Relaxed structures: CoNiAl5

Films of CoNiAl5 with (010) faces were cut to different thicknesses. Each has the bulk's composition, and bare surfaces. Indices refer to the conventional cell of the ordered crystal (Cm). The in-plane lattice was held at the bulk's, and all atoms relaxed.

The (010) surface of CoNiAl5 (Cm), 4.2 Å film, relaxed in PBEsol (GPAW):
21
Lattice="7.9072 -0.0002 0 -0.394 8.6973 0 0 0 15.7861" pbc="T T F"
Al 2.011 4.332 5.589
Al 7.652 1.606 6.427
Al 4.235 5.505 6.491
Al 0.729 6.723 6.467
Al 5.39 8.025 6.538
Ni 1.91 0.465 6.735
Co 0.067 4.082 6.754
Al 4.043 1.337 7.893
Al 1.775 2.721 7.893
Al 5.864 3.312 7.893
Ni 2.175 5.211 7.893
Al 6.575 5.855 7.893
Al 2.958 7.524 7.893
Co 7.359 8.229 7.893
Co 0.067 4.082 9.032
Ni 1.91 0.465 9.051
Al 5.39 8.025 9.248
Al 4.235 5.505 9.295
Al 0.729 6.723 9.319
Al 7.652 1.606 9.359
Al 2.011 4.332 10.198

The (010) surface of CoNiAl5 (Cm), 5.6 Å film, relaxed in PBEsol (GPAW):
28
Lattice="7.9072 -0.0002 0 -0.394 8.6973 0 0 0 17.1792" pbc="T T F"
Al 2.606 3.583 6.118
Al 1.3 5.854 6.109
Ni 1.753 1.449 6.512
Al 2.513 8.098 6.585
Co 0.285 3.815 6.733
Al 7.295 1.541 6.781
Al 5.777 3.671 6.919
Al 3.984 5.71 7.024
Al 4.011 1.703 7.428
Al 6.881 5.95 7.511
Al 5.1 8.125 7.521
Co 7.316 8.357 8.134
Ni 2.162 4.805 8.357
Al 1.413 2.568 8.493
Al 1.216 6.916 8.686
Ni 2.359 0.456 8.823
Co 7.513 4.008 9.045
Al 7.078 1.601 9.668
Al 5.297 3.776 9.658
Al 3.814 6.052 9.751
Al 4.181 1.361 10.156
Al 5.58 8.02 10.26
Al 7.098 5.89 10.398
Co 0.088 8.164 10.446
Al 2.71 3.75 10.595
Ni 1.556 5.797 10.667
Al 1.497 1.505 11.071
Al 2.409 7.932 11.062

The (010) surface of CoNiAl5 (Cm), 7.0 Å film, relaxed in PBEsol (GPAW):
35
Lattice="7.9072 -0.0002 0 -0.394 8.6973 0 0 0 18.5722" pbc="T T F"
Al 2.05 4.065 5.706
Al 3.936 1.733 6.458
Al 7.543 1.738 6.465
Al 0.763 6.687 6.504
Al 4.053 5.621 6.562
Al 5.295 8.194 6.589
Ni 1.809 0.681 6.811
Co 0.019 4.148 6.893
Al 5.786 3.372 7.827
Al 6.502 5.924 7.804
Co 7.327 8.302 7.792
Al 2.897 7.811 7.871
Al 1.716 2.804 7.994
Ni 2.073 5.273 7.993
Ni 1.872 0.655 9.286
Al 7.45 1.549 9.286
Al 4.111 1.67 9.286
Co -0.053 4.207 9.286
Al 4.116 5.276 9.286
Al 0.7 6.85 9.286
Al 5.402 7.986 9.286
Al 1.716 2.804 10.578
Ni 2.073 5.273 10.579
Al 5.786 3.372 10.746
Al 2.897 7.811 10.701
Al 6.502 5.924 10.768
Co 7.327 8.302 10.781
Co 0.019 4.148 11.679
Ni 1.809 0.681 11.761
Al 4.053 5.621 12.01
Al 5.295 8.194 11.984
Al 3.936 1.733 12.114
Al 7.543 1.738 12.107
Al 0.763 6.687 12.069
Al 2.05 4.065 12.866
